Computed properties of Ru3RhAl4 (Im-3m)

This crystal was derived from RuAl (Pm-3m) by replacing 25% of the Ru by Rh in an ordered pattern.

How was it computed?
The geometry is from PBE (VASP, 450 eV cutoff) under symmetry constraints. Values from the machine-learned potential PET-OMat-S and r2SCAN (VASP) follow a separate relaxation.

Computing times, on virtual CPUs of a shared server
Method | k-points | One run
PBE (VASP) | 9×9×9 | 56 s on 1 CPU
r2SCAN (VASP) | 9×9×9 | 2.7 min on 1 CPU
PET-OMat-S | n/a | under 1 s on 1 CPU
One run is the wall time to compute the 8-atom cell from scratch, at fixed geometry with those k-points, plus any analysis of its bands, orbitals and charges, which differs between methods.

The density of states is a broadened average over interpolated bands, and can be 20% or more from the value at the Fermi level itself.

What does the calculation predict?
Property | Method and value
Formation energy (eV/atom) | PBE gives −0.770, PET-OMat-S gives −0.761, r2SCAN gives −0.851
Volume per atom (Å³) | PBE gives 13.52, PET-OMat-S gives 13.53, r2SCAN gives 13.27
Bulk modulus (GPa) | PBE gives 203, PET-OMat-S gives 194
Density of states at E_F (states/eV per atom) | PBE gives 0.71, r2SCAN gives 0.65
Shear modulus (GPa) | PBE gives 105, PET-OMat-S gives 100
Debye temperature from elasticity (K) | PBE gives 509, PET-OMat-S gives 496
Highest phonon at Γ (cm⁻¹) | PBE gives 349, PET-OMat-S gives 344

It has no band gap in PBE, and the states at the Fermi level are mainly Ru d.

What is known of its stability?
At 0 K, PBE finds no imaginary vibration at the zone centre.

Where are the atoms?
data_Ru3RhAl4
_symmetry_space_group_name_H-M 'Im-3m'
_symmetry_Int_Tables_number 229
_cell_length_a 6.003
_cell_length_b 6.003
_cell_length_c 6.003
_cell_angle_alpha 90
_cell_angle_beta 90
_cell_angle_gamma 90
loop_
_atom_site_label
_atom_site_fract_x
_atom_site_fract_y
_atom_site_fract_z
Al1 0.25 0.25 0.25
Rh1 0 0 0
Ru1 0 0 0.5